Relaxed structures: AuAgIn4

Films of AuAgIn4 with (101) faces were cut to different thicknesses. Each has the bulk's composition, and bare surfaces. Indices refer to the conventional cell of the ordered crystal (P4/mmm). On the cubic axes of the simpler crystal in which Ag and Au aren't told apart, (101) is of the type {111}. The in-plane lattice was held at the bulk's, and all atoms relaxed.

AuAgIn4 (P4/mmm), relaxed in r2SCAN+SOC:
{"group": "P4/mmm", "cell": {"a": 4.652, "c": 6.561}, "sites": [["Ag", "1a", 0, 0, 0], ["Au", "1d", 0.5, 0.5, 0.5], ["In", "4i", 0, 0.5, 0.2509]]}

The (101) surface of AuAgIn4 (P4/mmm), 3.8 Å film, relaxed in r2SCAN:
6
Lattice="8.0576 0 0 0 4.6658 0 0 0 14.891" pbc="T T F"
In 8.053 0 6.71
In 4.009 2.333 6.728
Ag 5.36 0 7.445
Au 1.331 2.333 7.445
In 2.666 0 8.181
In 6.71 2.333 8.163

The (101) surface of AuAgIn4 (P4/mmm), 3.8 Å film, relaxed in PBEsol:
6
Lattice="8.0121 0 0 0 4.6359 0 0 0 14.891" pbc="T T F"
In 8.005 0 6.709
In 3.99 2.318 6.724
Ag 5.329 0 7.445
Au 1.323 2.318 7.445
In 2.654 0 8.182
In 6.669 2.318 8.167

The (101) surface of AuAgIn4 (P4/mmm), 3.8 Å film, relaxed in r2SCAN+SOC:
6
Lattice="8.0428 0 0 0 4.6523 0 0 0 14.891" pbc="T T F"
In -0.001 0 6.706
In 3.997 2.326 6.726
Ag 5.35 0 7.445
Au 1.328 2.326 7.445
In 2.657 0 8.185
In 6.703 2.326 8.165

The (101) surface of AuAgIn4 (P4/mmm), 7.6 Å film, relaxed in r2SCAN:
12
Lattice="8.0576 0 0 0 4.6658 0 0 0 18.6722" pbc="T T F"
In 0.052 0 6.536
In 3.938 2.333 6.473
Ag 5.342 0 7.326
Au 1.328 2.333 7.504
In 6.66 2.333 8.323
In 2.685 0 8.456
In 5.336 0 10.216
In 1.361 2.333 10.349
Au 6.694 2.333 11.168
Ag 2.679 0 11.346
In 7.97 0 12.136
In 4.083 2.333 12.199

The (101) surface of AuAgIn4 (P4/mmm), 7.6 Å film, relaxed in PBEsol:
12
Lattice="8.0121 0 0 0 4.6359 0 0 0 18.6722" pbc="T T F"
In 3.934 2.318 6.512
In 0.039 0 6.572
Ag 5.318 0 7.345
Au 1.323 2.318 7.493
In 6.627 2.318 8.346
In 2.672 0 8.454
In 5.304 0 10.219
In 1.349 2.318 10.326
Au 6.654 2.318 11.179
Ag 2.659 0 11.327
In 7.937 0 12.1
In 4.042 2.318 12.16

The (101) surface of AuAgIn4 (P4/mmm), 7.6 Å film, relaxed in r2SCAN+SOC:
12
Lattice="8.0428 0 0 0 4.6523 0 0 0 18.6722" pbc="T T F"
In 3.935 2.326 6.48
In 0.071 0 6.557
Ag 5.343 0 7.317
Au 1.339 2.326 7.515
In 6.661 2.326 8.321
In 2.689 0 8.461
In 5.317 0 10.211
In 1.345 2.326 10.351
Au 6.667 2.326 11.157
Ag 2.664 0 11.355
In 7.935 0 12.115
In 4.072 2.326 12.192

The (101) surface of AuAgIn4 (P4/mmm), 11.3 Å film, relaxed in r2SCAN:
18
Lattice="8.0576 0 0 0 4.6658 0 0 0 22.4534" pbc="T T F"
In 4.01 2.333 6.409
In 0.088 0 6.508
Ag 5.402 0 7.299
Au 1.377 2.333 7.448
In 2.735 0 8.345
In 6.712 2.333 8.328
In 5.353 0 10.213
In 1.305 2.333 10.272
Ag 2.662 0 11.227
Au 6.691 2.333 11.227
In 8.028 0 12.241
In 4.018 2.333 12.182
In 2.589 0 14.109
In 6.669 2.333 14.125
Au 3.946 2.333 15.005
Ag 7.979 0 15.154
In 5.236 0 15.945
In 1.313 2.333 16.044

The (101) surface of AuAgIn4 (P4/mmm), 11.3 Å film, relaxed in PBEsol:
18
Lattice="8.0121 0 0 0 4.6359 0 0 0 22.4534" pbc="T T F"
In 3.987 2.318 6.476
In 0.061 0 6.558
Ag 5.357 0 7.336
Au 1.355 2.318 7.458
In 2.706 0 8.371
In 6.663 2.318 8.353
In 5.318 0 10.225
In 1.301 2.318 10.276
Ag 2.647 0 11.227
Au 6.653 2.318 11.227
In 7.987 0 12.228
In 3.992 2.318 12.178
In 2.588 0 14.082
In 6.643 2.318 14.1
Au 3.938 2.318 14.996
Ag 7.948 0 15.117
In 5.232 0 15.896
In 1.306 2.318 15.977

The (101) surface of AuAgIn4 (P4/mmm), 11.3 Å film, relaxed in r2SCAN+SOC:
18
Lattice="8.0428 0 0 0 4.6523 0 0 0 22.4534" pbc="T T F"
In 3.989 2.326 6.419
In 0.089 0 6.511
Ag 5.388 0 7.298
Au 1.368 2.326 7.459
In 6.701 2.326 8.336
In 2.724 0 8.351
In 5.346 0 10.212
In 1.299 2.326 10.274
Ag 2.657 0 11.227
Au 6.678 2.326 11.227
In 8.01 0 12.241
In 4.015 2.326 12.179
In 2.59 0 14.103
In 6.656 2.326 14.118
Au 3.946 2.326 14.994
Ag 7.968 0 15.156
In 5.224 0 15.943
In 1.325 2.326 16.034

The (101) surface of AuAgIn4 (P4/mmm), 15.1 Å film, relaxed in r2SCAN:
24
Lattice="8.0576 0 0 0 4.6658 0 0 0 26.2346" pbc="T T F"
In 8.025 0 6.507
In 3.885 2.333 6.478
Ag 5.29 0 7.297
Au 1.254 2.333 7.469
In 6.61 2.333 8.318
In 2.624 0 8.36
In 5.316 0 10.176
In 1.291 2.333 10.281
Ag 2.649 0 11.234
Au 6.641 2.333 11.191
In 8 0 12.136
In 3.991 2.333 12.176
In 2.683 0 14.098
In 6.692 2.333 14.059
Ag 8.034 0 15
Au 4.042 2.333 15.044
In 1.335 2.333 15.953
In 5.367 0 16.058
In 0.001 0 17.875
In 4.073 2.333 17.917
Au 1.372 2.333 18.766
Ag 5.393 0 18.938
In 2.658 0 19.727
In 6.798 2.333 19.757

The (101) surface of AuAgIn4 (P4/mmm), 15.1 Å film, relaxed in PBEsol:
24
Lattice="8.0121 0 0 0 4.6359 0 0 0 26.2346" pbc="T T F"
In 3.891 2.318 6.54
In 7.982 0 6.564
Ag 5.274 0 7.349
Au 1.26 2.318 7.485
In 2.621 0 8.393
In 6.587 2.318 8.361
In 5.292 0 10.21
In 1.291 2.318 10.292
Ag 2.636 0 11.244
Au 6.614 2.318 11.212
In 7.965 0 12.147
In 3.971 2.318 12.174
In 2.658 0 14.088
In 6.652 2.318 14.061
Ag 7.986 0 14.99
Au 4.008 2.318 15.022
In 1.32 2.318 15.943
In 5.331 0 16.025
In 8.002 0 17.841
In 4.036 2.318 17.874
Au 1.35 2.318 18.75
Ag 5.349 0 18.886
In 2.641 0 19.67
In 6.732 2.318 19.694

The (101) surface of AuAgIn4 (P4/mmm), 15.1 Å film, relaxed in r2SCAN+SOC:
24
Lattice="8.0428 0 0 0 4.6523 0 0 0 26.2346" pbc="T T F"
In 8.028 0 6.52
In 3.873 2.326 6.473
Ag 5.286 0 7.29
Au 1.261 2.326 7.483
In 6.607 2.326 8.319
In 2.627 0 8.368
In 5.302 0 10.176
In 1.28 2.326 10.285
Ag 2.64 0 11.244
Au 6.619 2.326 11.188
In 7.975 0 12.131
In 3.985 2.326 12.185
In 6.679 2.326 14.05
In 2.688 0 14.103
Ag 8.023 0 14.991
Au 4.044 2.326 15.046
In 1.341 2.326 15.949
In 5.362 0 16.058
In 8.037 0 17.866
In 4.057 2.326 17.916
Au 1.36 2.326 18.752
Ag 5.377 0 18.944
In 2.636 0 19.714
In 6.79 2.326 19.762
